Relaxed structures: CdSnS2

In CdSnS2, every S atom was replaced by O, Se or Te. Each began in the structure of CdSnS2, and the atoms and the lattice relaxed within its symmetry.

CdSnS2 (P4mm), unstable to distortion according to a learned potential, relaxed in optB88-vdW (SIESTA):
{"group": "P4mm", "cell": {"a": 5.074, "c": 3.882}, "sites": [["Cd", "1a", 0, 0, 0.2128], ["S", "2c", 0, 0.5, 0.0453], ["Sn", "1b", 0.5, 0.5, 0.6966]]}

CdSnO2 (P4mm), unstable to distortion according to a learned potential, relaxed in rev-vdW-DF2 (VASP):
{"group": "P4mm", "cell": {"a": 3.972, "c": 4.411}, "sites": [["Cd", "1a", 0, 0, 0.2305], ["O", "2c", 0, 0.5, 0.998], ["Sn", "1b", 0.5, 0.5, 0.7734]]}

CdSnSe2 (P4mm), unstable to distortion according to a learned potential, relaxed in rev-vdW-DF2 (VASP):
{"group": "P4mm", "cell": {"a": 5.249, "c": 3.942}, "sites": [["Cd", "1a", 0, 0, 0.2148], ["Se", "2c", 0, 0.5, 0.0443], ["Sn", "1b", 0.5, 0.5, 0.6965]]}

CdSnTe2 (P4mm), unstable to distortion according to a learned potential, relaxed in optB88-vdW (SIESTA):
{"group": "P4mm", "cell": {"a": 5.675, "c": 4.141}, "sites": [["Cd", "1a", 0, 0, 0.2363], ["Sn", "1b", 0.5, 0.5, 0.679], ["Te", "2c", 0, 0.5, 0.0423]]}

CdSnSe2 (P4mm), held on the lattice of CdSnS2, relaxed in rev-vdW-DF2 (VASP):
{"group": "P4mm", "cell": {"a": 5.032, "c": 3.864}, "sites": [["Cd", "1a", 0, 0, 0.3003], ["Se", "2c", 0, 0.5, 0.0235], ["Sn", "1b", 0.5, 0.5, 0.6526]]}

CdSnSe2 (P4mm), held on the lattice of CdSnS2, relaxed in r2SCAN+rVV10 (VASP):
{"group": "P4mm", "cell": {"a": 5.007, "c": 3.903}, "sites": [["Cd", "1a", 0, 0, 0.2785], ["Se", "2c", 0, 0.5, 0.0238], ["Sn", "1b", 0.5, 0.5, 0.6739]]}
